Relaxed structures: MgV2O5

In MgV2O5, a fraction x of the Mg atoms was replaced by Ca. Every composition used one cell of 16 atoms with 2 of these sites, and the atoms and the lattice relaxed.

MgV2O5 (Cmcm), spin-polarized, relaxed in HSE06:
{"group": "Cmcm", "cell": {"a": 3.655, "b": 10.023, "c": 11.016}, "sites": [["Mg", "4c", 0, 0.1087, 0.75], ["O", "4c", 0, 0.3029, 0.25], ["O", "8f", 0, 0.0442, 0.1278], ["O", "8f", 0, 0.2351, 0.577], ["V", "8f", 0, 0.2011, 0.0977]]}

MgV2O5 (Cmcm), spin-polarized, relaxed in r2SCAN+D3(BJ):
{"group": "Cmcm", "cell": {"a": 3.659, "b": 9.958, "c": 10.951}, "sites": [["Mg", "4c", 0, 0.1115, 0.75], ["O", "4c", 0, 0.3022, 0.25], ["O", "8f", 0, 0.0395, 0.1264], ["O", "8f", 0, 0.237, 0.5777], ["V", "8f", 0, 0.199, 0.0974]]}

CaMgV4O10 (Amm2), spin-polarized, relaxed in PBEsol:
{"group": "Amm2", "cell": {"a": 11.075, "b": 3.684, "c": 10.437}, "sites": [["Ca", "2b", 0.5, 0, 0.1036], ["Mg", "2a", 0, 0, 0.8941], ["O", "2a", 0, 0, 0.3061], ["O", "2b", 0.5, 0, 0.7176], ["O", "4c", 0.1198, 0, 0.0466], ["O", "4c", 0.168, 0, 0.7595], ["O", "4c", 0.3187, 0, 0.2363], ["O", "4c", 0.3599, 0, 0.9502], ["V", "4c", 0.1468, 0, 0.2002], ["V", "4c", 0.3403, 0, 0.7966]]}

CaMgV4O10 (Amm2), spin-polarized, relaxed in r2SCAN+D3(BJ):
{"group": "Amm2", "cell": {"a": 11.114, "b": 3.682, "c": 10.378}, "sites": [["Ca", "2b", 0.5, 0, 0.105], ["Mg", "2a", 0, 0, 0.8915], ["O", "2a", 0, 0, 0.3044], ["O", "2b", 0.5, 0, 0.7211], ["O", "4c", 0.1193, 0, 0.0443], ["O", "4c", 0.1668, 0, 0.76], ["O", "4c", 0.3186, 0, 0.2355], ["O", "4c", 0.3584, 0, 0.9524], ["V", "4c", 0.1468, 0, 0.1983], ["V", "4c", 0.3391, 0, 0.7984]]}

CaV2O5 (Cmcm), spin-polarized, unstable to distortion according to a learned potential, relaxed in HSE06:
{"group": "Cmcm", "cell": {"a": 3.739, "b": 11.087, "c": 11.122}, "sites": [["Ca", "4c", 0, 0.0997, 0.75], ["O", "4c", 0, 0.2899, 0.25], ["O", "8f", 0, 0.0614, 0.1189], ["O", "8f", 0, 0.2386, 0.5749], ["V", "8f", 0, 0.2045, 0.0963]]}

CaV2O5 (Cmcm), spin-polarized, unstable to distortion according to a learned potential, relaxed in PBEsol:
{"group": "Cmcm", "cell": {"a": 3.733, "b": 11.019, "c": 11.042}, "sites": [["Ca", "4c", 0, 0.1, 0.75], ["O", "4c", 0, 0.2909, 0.25], ["O", "8f", 0, 0.0581, 0.1174], ["O", "8f", 0, 0.2408, 0.5747], ["V", "8f", 0, 0.2041, 0.0967]]}

CaV2O5 (Cmcm), spin-polarized, unstable to distortion according to a learned potential, relaxed in r2SCAN:
{"group": "Cmcm", "cell": {"a": 3.743, "b": 11.059, "c": 11.124}, "sites": [["Ca", "4c", 0, 0.1006, 0.75], ["O", "4c", 0, 0.2892, 0.25], ["O", "8f", 0, 0.0585, 0.1177], ["O", "8f", 0, 0.2393, 0.575], ["V", "8f", 0, 0.2035, 0.0963]]}

CaV2O5 (Cmcm), spin-polarized, unstable to distortion according to a learned potential, relaxed in r2SCAN+D3(BJ):
{"group": "Cmcm", "cell": {"a": 3.729, "b": 10.996, "c": 11.102}, "sites": [["Ca", "4c", 0, 0.1011, 0.75], ["O", "4c", 0, 0.2881, 0.25], ["O", "8f", 0, 0.0568, 0.1169], ["O", "8f", 0, 0.2396, 0.5751], ["V", "8f", 0, 0.2027, 0.0961]]}
